Relaxed structures: BaHOCl

One point defect at a time was put into BaHOCl: O vacancy; Cl vacancy; H interstitial. The perfect cell has 32 atoms. Its lattice was held, and the atoms relaxed.

BaHOCl (Pnma), relaxed in r2SCAN (VASP):
{"group": "Pnma", "cell": {"a": 7.386, "b": 4.747, "c": 8.241}, "sites": [["Ba", "4c", 0.1879, 0.25, 0.109], ["Cl", "4c", 0.0055, 0.75, 0.3292], ["H", "4c", 0.2097, 0.25, 0.4617], ["O", "4c", 0.1648, 0.75, 0.9266]]}

BaHOCl (Pnma), relaxed in PBEsol (VASP):
{"group": "Pnma", "cell": {"a": 7.289, "b": 4.761, "c": 7.978}, "sites": [["Ba", "4c", 0.186, 0.25, 0.1071], ["Cl", "4c", 0.0019, 0.75, 0.3283], ["H", "4c", 0.2072, 0.25, 0.4722], ["O", "4c", 0.1676, 0.75, 0.9251]]}

A neutral O vacancy in BaHOCl (Pnma), 32-atom cell, relaxed in r2SCAN (VASP):
31
Lattice="-7.3864 4.7473 0 7.3864 4.7473 0 0 -4.7473 -8.2413" pbc="T T T"
H 2.108 -1.179 -7.907
H 2.108 3.552 -7.907
O 1.18 -1.202 -7.624
O 1.18 3.576 -7.624
Ba -1.45 -1.247 -7.365
Ba -1.45 3.62 -7.365
Cl -3.744 1.187 -6.811
Cl 3.622 1.187 -6.814
Cl -0.094 1.187 -5.527
Cl -0.076 5.934 -5.527
Ba 2.265 -1.179 -5.013
Ba 2.265 3.553 -5.013
O -2.513 3.562 -4.717
O 4.873 3.559 -4.717
H -1.582 -1.159 -4.446
H -1.582 3.533 -4.446
H 1.518 1.187 -3.795
H 1.502 5.934 -3.789
O -4.958 1.187 -3.497
O 2.448 1.187 -3.515
Ba -2.362 1.187 -3.192
Ba -2.322 5.934 -3.227
Cl -0.004 -1.146 -2.672
Cl -0.004 3.52 -2.672
Cl -3.678 3.554 -1.409
Cl 3.708 3.567 -1.409
Ba 1.478 1.187 -0.909
Ba 1.346 5.934 -0.858
H -1.115 1.187 -0.59
O -1.252 5.934 -0.607
H -2.166 5.934 -0.279

A neutral O vacancy in BaHOCl (Pnma), 32-atom cell, relaxed in PBEsol (VASP):
31
Lattice="-7.2886 4.7614 0 7.2886 4.7614 0 0 -4.7614 -7.9779" pbc="T T T"
H -5.192 -1.2 -7.736
H 2.097 -1.181 -7.736
O 1.183 -1.207 -7.366
O 1.183 3.587 -7.366
Ba -1.422 -1.262 -7.142
Ba -1.422 3.643 -7.142
Cl -3.668 1.19 -6.577
Cl 3.6 1.19 -6.585
Cl -0.066 1.19 -5.351
Cl -0.052 5.952 -5.366
Ba 2.249 -1.178 -4.837
Ba 2.249 3.559 -4.837
O -2.458 3.575 -4.576
O 4.831 3.567 -4.576
H -1.54 -1.167 -4.216
H -1.54 3.548 -4.216
H 1.464 5.952 -3.751
H 1.478 1.19 -3.749
O 2.397 1.19 -3.388
O 2.373 5.952 -3.37
Ba -2.344 1.19 -3.11
Ba -2.307 5.952 -3.136
Cl -0.035 -1.137 -2.572
Cl -0.035 3.518 -2.572
Cl -3.655 3.561 -1.369
Cl 3.634 3.581 -1.369
Ba 1.447 1.19 -0.86
Ba 1.311 5.952 -0.807
H -1.125 1.19 -0.59
O -1.255 5.952 -0.597
H -2.148 5.952 -0.179

A neutral Cl vacancy in BaHOCl (Pnma), 32-atom cell, spin-polarized, relaxed in r2SCAN (VASP):
31
Lattice="-7.3864 4.7473 0 7.3864 4.7473 0 0 -4.7473 -8.2413" pbc="T T T"
H 2.138 -1.18 -7.903
H 2.138 3.554 -7.903
O 1.209 -1.172 -7.623
O 1.209 3.546 -7.623
Ba -1.385 -1.187 -7.333
Ba -1.385 3.561 -7.333
Cl -3.737 1.187 -6.834
Cl 3.651 1.187 -6.832
Cl -0.043 5.934 -5.518
Ba 2.301 -1.194 -5.007
Ba 2.301 3.568 -5.007
O -2.464 3.556 -4.728
O 4.922 3.565 -4.728
H -1.535 -1.191 -4.442
H -1.535 3.564 -4.442
H 1.502 1.187 -3.885
H 1.559 5.934 -3.802
O 2.426 1.187 -3.555
O -4.9 1.187 -3.515
Ba -2.279 1.187 -3.239
Ba -2.319 5.934 -3.225
Cl 0.032 -1.207 -2.703
Cl 0.032 3.58 -2.703
Cl 3.73 3.543 -1.414
Cl -3.656 3.578 -1.414
Ba 1.382 1.187 -0.92
Ba 1.4 5.934 -0.908
O -1.212 1.187 -0.604
O -1.2 5.934 -0.558
H -2.134 5.934 -0.295
H 5.246 5.934 -0.324

A neutral Cl vacancy in BaHOCl (Pnma), 32-atom cell, spin-polarized, relaxed in PBEsol (VASP):
31
Lattice="-7.2886 4.7614 0 7.2886 4.7614 0 0 -4.7614 -7.9779" pbc="T T T"
H -5.161 -1.199 -7.734
H 2.128 -1.181 -7.734
O 1.213 -1.175 -7.366
O 1.213 3.555 -7.366
Ba -1.355 -1.195 -7.121
Ba -1.355 3.576 -7.121
Cl -3.657 1.19 -6.605
Cl 3.628 1.19 -6.613
Cl -0.018 5.952 -5.349
Ba 2.288 -1.194 -4.831
Ba 2.288 3.575 -4.831
O -2.411 3.568 -4.587
O 4.878 3.574 -4.587
H -1.491 -1.193 -4.228
H -1.491 3.573 -4.228
H 1.456 1.19 -3.807
H 1.521 5.952 -3.77
O -4.856 1.19 -3.393
O 2.38 1.19 -3.435
Ba -2.265 1.19 -3.149
Ba -2.297 5.952 -3.131
Cl 0.012 -1.2 -2.609
Cl 0.012 3.581 -2.609
Cl -3.636 3.589 -1.376
Cl 3.652 3.553 -1.376
Ba 1.355 1.19 -0.869
Ba 1.368 5.952 -0.868
O -1.216 1.19 -0.601
O -1.204 5.952 -0.556
H -2.125 5.952 -0.198
H 5.156 5.952 -0.234

A neutral H interstitial in BaHOCl (Pnma), 32-atom cell, spin-polarized, relaxed in r2SCAN (VASP):
33
Lattice="-7.3864 4.7473 0 7.3864 4.7473 0 0 -4.7473 -8.2413" pbc="T T T"
O 1.174 -1.205 -7.743
H 2.186 -1.222 -7.687
H -5.064 -0.93 -7.734
O 1.357 3.656 -7.663
Ba -1.862 3.501 -7.487
Ba -1.351 -1.215 -7.29
H 0.999 4.311 -7.019
Cl -3.77 0.886 -6.829
Cl 3.664 1.394 -6.817
Cl 0.071 5.663 -5.71
Cl 0.026 1.302 -5.617
Ba 2.375 -1.244 -5.115
O -2.443 3.516 -4.763
O -2.271 -1.246 -4.726
H -1.477 3.499 -4.67
Ba 2.493 3.501 -4.735
H -1.4 -1.212 -4.294
H 1.611 1.059 -3.934
H 1.594 5.964 -3.793
O 2.499 1.106 -3.542
O -4.868 1.194 -3.504
Ba -2.23 1.216 -3.261
Ba -2.208 5.828 -3.28
Cl 0.099 -1.249 -2.707
Cl 0.052 3.588 -2.734
Cl 3.685 3.521 -1.736
Cl -3.617 3.55 -1.433
Ba 1.408 1.322 -1.049
Ba 1.414 5.875 -0.862
O -1.219 1.148 -0.688
O -1.243 5.909 -0.664
H -2.129 1.302 -0.389
H -2.163 5.733 -0.413

A neutral H interstitial in BaHOCl (Pnma), 32-atom cell, spin-polarized, relaxed in PBEsol (VASP):
33
Lattice="-7.2886 4.7614 0 7.2886 4.7614 0 0 -4.7614 -7.9779" pbc="T T T"
H -4.949 -0.938 -7.599
O 1.173 -1.197 -7.472
H 2.198 -1.217 -7.457
O 1.383 3.632 -7.378
Ba -1.79 3.509 -7.256
Ba -1.338 -1.211 -7.092
H 1.034 4.365 -6.79
Cl -3.699 0.945 -6.621
Cl 3.655 1.337 -6.611
Cl 0.099 5.695 -5.539
Cl 0.034 1.286 -5.433
Ba 2.337 -1.248 -4.888
O -2.235 -1.254 -4.591
O -2.403 3.523 -4.623
Ba 2.474 3.5 -4.609
H -1.441 3.507 -4.414
H -1.373 -1.221 -4.108
H 1.569 1.102 -3.898
H 1.55 5.92 -3.776
O 2.446 1.117 -3.44
O -4.836 1.186 -3.384
Ba -2.226 1.203 -3.169
Ba -2.198 5.853 -3.191
Cl 0.025 3.6 -2.655
Cl 0.065 -1.244 -2.59
Cl 3.617 3.529 -1.672
Cl -3.609 3.57 -1.402
Ba 1.37 1.346 -1.007
Ba 1.377 5.892 -0.83
O -1.219 1.166 -0.674
O -1.249 5.921 -0.652
H -2.115 1.273 -0.278
H -2.165 5.782 -0.315
